Crystal record: Ag2AlBTe2Se2 (C2)

This crystal was built from Ag2AlBSe4 (I-4) by replacing 50% of the Se by Te in an ordered pattern.

We optimised the atoms and lattice with plane-wave PBEsol in our DFT code, keeping the symmetry. We then ran the hybrid HSE06 (VASP) on the result. For comparison we relaxed it with the machine-learned potential PET-OMAD-S.

Computing times, on virtual CPUs of a shared AMD EPYC server
Method | k-points | One run
PBEsol (our DFT code) | 6×6×6 | 99 s on 1 CPU
r2SCAN (our DFT code) | 6×6×6 | 1.6 min on 1 CPU
TASK (VASP) | 6×6×6 | not given
HSE06 (VASP) | 3×3×3 | not given
DD-r2SCANH (VASP) | 3×3×3 | not given
PET-OMAD-S | n/a | under 1 s on 1 CPU
One run is the wall time to compute the 8-atom cell from scratch, at fixed geometry with those k-points, plus any analysis of its bands, orbitals and charges, which differs between methods. One run of DD-r2SCANH (VASP) leaves out the run for its permittivity.

Spin-orbit coupling is left out of the properties listed below, though the crystal holds Te.

The crystal is monoclinic (C2). Its primitive cell in POSCAR format:
Ag2AlBTe2Se2
1.0
-3.0551 2.9231 5.3621
3.0551 -2.9231 5.3621
3.0461 2.9147 -5.3621
B Al Te Se Ag
1 1 2 2 2
Direct
0.7592 0.2592 0.5
0.4917 0.4917 0
0.4212 0.913 0.0615
0.8515 0.3597 0.9385
0.0847 0.1742 0.5283
0.6459 0.5564 0.4717
0.9827 0.9827 0
0.263 0.763 0.5

Al has 2 Se at 2.42 and 2 Te at 2.62 Å; Ag has 2 Se at 2.60 to 2.73 and 2 Te at 2.71 to 2.73 Å; B has 2 Se at 2.07 and 2 Te at 2.27 Å.

Band gap (eV): PBEsol gives 1.01, HSE06 gives 2.03
Formation energy (eV/atom): PBEsol gives −0.163, PET-OMAD-S gives −0.154
Volume per atom (Å³): PBEsol gives 23.87, PET-OMAD-S gives 23.96
Bulk modulus (GPa): PBEsol gives 61, PET-OMAD-S gives 59
Harmonic-mean electron mass (m_e): PBEsol gives 0.133

In PBEsol the gap is nearly direct; the valence edge is mainly Te p and Se p.

At 0 K, PBEsol finds a vibration that is very soft or unstable. Its PBEsol energy of mixing from Ag2AlBSe4 and Ag2AlBTe4 in the I-4 structure is +13 meV/atom.